Relaxed structures: In2SnTeO8

Films of In2SnTeO8 with (010) faces were cut to different thicknesses. Each has the bulk's composition, and bare surfaces. Indices refer to the conventional cell of the ordered crystal (Cmmm). The in-plane lattice was held at the bulk's, and all atoms relaxed.

In2SnTeO8 (Cmmm), relaxed in HSE06:
{"group": "Cmmm", "cell": {"a": 6.642, "b": 6.967, "c": 6.396}, "sites": [["In", "4k", 0, 0, 0.2502], ["O", "4g", 0.203, 0, 0], ["O", "4h", 0.2126, 0, 0.5], ["O", "8n", 0, 0.3183, 0.2703], ["Sn", "2b", 0, 0.5, 0], ["Te", "2c", 0, 0.5, 0.5]]}

In2SnTeO8 (Cmmm), relaxed in r2SCAN+D3(BJ):
{"group": "Cmmm", "cell": {"a": 6.639, "b": 6.926, "c": 6.417}, "sites": [["In", "4k", 0, 0, 0.2501], ["O", "4g", 0.2028, 0, 0], ["O", "4h", 0.2121, 0, 0.5], ["O", "8n", 0, 0.3168, 0.2695], ["Sn", "2b", 0, 0.5, 0], ["Te", "2c", 0, 0.5, 0.5]]}

The (010) surface of In2SnTeO8 (Cmmm), 3.5 Å film, relaxed in HSE06:
12
Lattice="6.3962 0 0 0 6.642 0 0 0 15.5529" pbc="T T F"
O 1.741 0 6.52
O 4.655 0 6.52
Sn 0 0 7.776
Te 3.198 0 7.776
O 0 2.032 7.776
O 3.198 2.021 7.776
In 1.591 3.321 7.776
In 4.805 3.321 7.776
O 0 4.61 7.776
O 3.198 4.621 7.776
O 1.741 0 9.033
O 4.655 0 9.033

The (010) surface of In2SnTeO8 (Cmmm), 3.5 Å film, relaxed in PBEsol:
12
Lattice="6.4453 0 0 0 6.6589 0 0 0 15.5529" pbc="T T F"
O 1.752 0 6.499
O 4.694 0 6.499
Sn 0 0 7.776
Te 3.223 0 7.776
O 0 2.041 7.776
O 3.223 2.037 7.776
In 1.602 3.329 7.776
In 4.843 3.329 7.776
O 0 4.618 7.776
O 3.223 4.622 7.776
O 1.752 0 9.054
O 4.694 0 9.054

The (010) surface of In2SnTeO8 (Cmmm), 3.5 Å film, relaxed in r2SCAN:
12
Lattice="6.4257 0 0 0 6.6536 0 0 0 15.5529" pbc="T T F"
O 1.748 0 6.51
O 4.678 0 6.51
Sn 0 0 7.776
Te 3.213 0 7.776
O 0 2.034 7.776
O 3.213 2.027 7.776
In 1.598 3.327 7.776
In 4.828 3.327 7.776
O 0 4.619 7.776
O 3.213 4.626 7.776
O 1.748 0 9.043
O 4.678 0 9.043

The (010) surface of In2SnTeO8 (Cmmm), 3.5 Å film, relaxed in r2SCAN+D3(BJ):
12
Lattice="6.4174 0 0 0 6.639 0 0 0 15.5529" pbc="T T F"
O 1.745 0 6.51
O 4.672 0 6.51
Sn 0 0 7.776
Te 3.209 0 7.776
O 0 2.03 7.776
O 3.209 2.022 7.776
In 1.596 3.319 7.776
In 4.822 3.319 7.776
O 0 4.609 7.776
O 3.209 4.617 7.776
O 1.745 0 9.043
O 4.672 0 9.043

The (010) surface of In2SnTeO8 (Cmmm), 7.0 Å film, relaxed in HSE06:
24
Lattice="6.3962 0 0 0 6.642 0 0 0 19.0369" pbc="T T F"
O 1.734 0 6.377
O 4.662 0 6.377
Sn 0 0 7.502
Te 3.198 0 7.574
O 3.198 1.964 7.633
O 3.198 4.678 7.633
O 0 1.995 7.716
O 0 4.647 7.716
In 1.597 3.321 8.013
In 4.799 3.321 8.013
O 1.746 0 8.912
O 4.65 0 8.912
O 1.746 3.321 10.125
O 4.65 3.321 10.125
In 1.597 0 11.024
In 4.799 0 11.024
O 0 1.326 11.321
O 0 5.316 11.321
O 3.198 1.357 11.404
O 3.198 5.285 11.404
Sn 0 3.321 11.535
Te 3.198 3.321 11.463
O 1.734 3.321 12.66
O 4.662 3.321 12.66

The (010) surface of In2SnTeO8 (Cmmm), 7.0 Å film, relaxed in PBEsol:
24
Lattice="6.4453 0 0 0 6.6589 0 0 0 19.0369" pbc="T T F"
O 1.742 0 6.351
O 4.703 0 6.351
Sn 0 0 7.51
Te 3.223 0 7.562
O 3.223 1.985 7.615
O 3.223 4.674 7.615
O 0 2.009 7.704
O 0 4.65 7.704
In 1.609 3.329 8.007
In 4.837 3.329 8.007
O 1.746 0 8.914
O 4.699 0 8.914
O 1.746 3.329 10.123
O 4.699 3.329 10.123
In 1.609 0 11.03
In 4.837 0 11.03
O 0 1.321 11.333
O 0 5.338 11.333
O 3.223 1.345 11.422
O 3.223 5.314 11.422
Sn 0 3.329 11.526
Te 3.223 3.329 11.475
O 1.742 3.329 12.685
O 4.703 3.329 12.685

The (010) surface of In2SnTeO8 (Cmmm), 7.0 Å film, relaxed in r2SCAN:
24
Lattice="6.4257 0 0 0 6.6536 0 0 0 19.0369" pbc="T T F"
O 1.739 0 6.368
O 4.687 0 6.368
Sn 0 0 7.512
Te 3.213 0 7.568
O 3.213 1.972 7.629
O 3.213 4.682 7.629
O 0 2 7.716
O 0 4.654 7.716
In 1.604 3.327 8.008
In 4.821 3.327 8.008
O 1.749 0 8.916
O 4.677 0 8.916
O 1.749 3.327 10.121
O 4.677 3.327 10.121
In 1.604 0 11.029
In 4.821 0 11.029
O 0 1.327 11.321
O 0 5.326 11.321
O 3.213 1.355 11.408
O 3.213 5.299 11.408
Sn 0 3.327 11.525
Te 3.213 3.327 11.469
O 1.739 3.327 12.669
O 4.687 3.327 12.669

The (010) surface of In2SnTeO8 (Cmmm), 7.0 Å film, relaxed in r2SCAN+D3(BJ):
24
Lattice="6.4174 0 0 0 6.639 0 0 0 19.0369" pbc="T T F"
O 1.736 0 6.368
O 4.681 0 6.368
Sn 0 0 7.514
Te 3.209 0 7.569
O 3.209 1.968 7.631
O 3.209 4.671 7.631
O 0 1.995 7.721
O 0 4.644 7.721
In 1.602 3.319 8.011
In 4.815 3.319 8.011
O 1.747 0 8.915
O 4.671 0 8.915
O 1.747 3.319 10.122
O 4.671 3.319 10.122
In 1.602 0 11.026
In 4.815 0 11.026
O 0 1.324 11.316
O 0 5.315 11.316
O 3.209 1.351 11.406
O 3.209 5.288 11.406
Sn 0 3.319 11.523
Te 3.209 3.319 11.468
O 1.736 3.319 12.668
O 4.681 3.319 12.668

The (010) surface of In2SnTeO8 (Cmmm), 10.5 Å film, relaxed in HSE06:
36
Lattice="6.3962 0 0 0 6.642 0 0 0 22.521" pbc="T T F"
O 1.734 0 6.484
O 4.662 0 6.484
Sn 0 0 7.627
O 3.198 1.97 7.649
O 3.198 4.672 7.649
Te 3.198 0 7.686
O 0 2.003 7.689
O 0 4.639 7.689
In 1.597 3.321 7.871
In 4.799 3.321 7.871
O 1.745 0 9.024
O 4.652 0 9.024
O 1.725 3.321 10.006
O 4.671 3.321 10.006
In 1.6 0 11.26
In 4.796 0 11.26
O 0 1.358 11.26
O 3.198 1.429 11.26
Sn 0 3.321 11.26
Te 3.198 3.321 11.26
O 3.198 5.213 11.26
O 0 5.284 11.26
O 1.725 3.321 12.515
O 4.671 3.321 12.515
O 1.745 0 13.497
O 4.652 0 13.497
In 1.597 3.321 14.65
In 4.799 3.321 14.65
Te 3.198 0 14.835
O 0 2.003 14.832
O 0 4.639 14.832
Sn 0 0 14.894
O 3.198 1.97 14.872
O 3.198 4.672 14.872
O 1.734 0 16.037
O 4.662 0 16.037

The (010) surface of In2SnTeO8 (Cmmm), 10.5 Å film, relaxed in r2SCAN+D3(BJ):
36
Lattice="6.4174 0 0 0 6.639 0 0 0 22.521" pbc="T T F"
O 1.736 0 6.489
O 4.682 0 6.489
Sn 0 0 7.653
Te 3.209 0 7.694
O 0 2.003 7.703
O 3.209 1.974 7.659
O 0 4.636 7.703
O 3.209 4.665 7.659
In 1.601 3.319 7.877
In 4.816 3.319 7.877
O 1.744 0 9.042
O 4.673 0 9.042
O 1.727 3.319 10.003
O 4.691 3.319 10.003
In 1.606 0 11.26
In 4.812 0 11.26
O 0 1.355 11.26
O 3.209 1.423 11.26
Sn 0 3.319 11.26
Te 3.209 3.319 11.26
O 3.209 5.216 11.26
O 0 5.284 11.26
O 1.727 3.319 12.518
O 4.691 3.319 12.518
O 1.744 0 13.479
O 4.673 0 13.479
In 1.601 3.319 14.644
In 4.816 3.319 14.644
Te 3.209 0 14.827
O 0 2.003 14.817
O 0 4.636 14.817
Sn 0 0 14.868
O 3.209 1.974 14.862
O 3.209 4.665 14.862
O 1.736 0 16.032
O 4.682 0 16.032
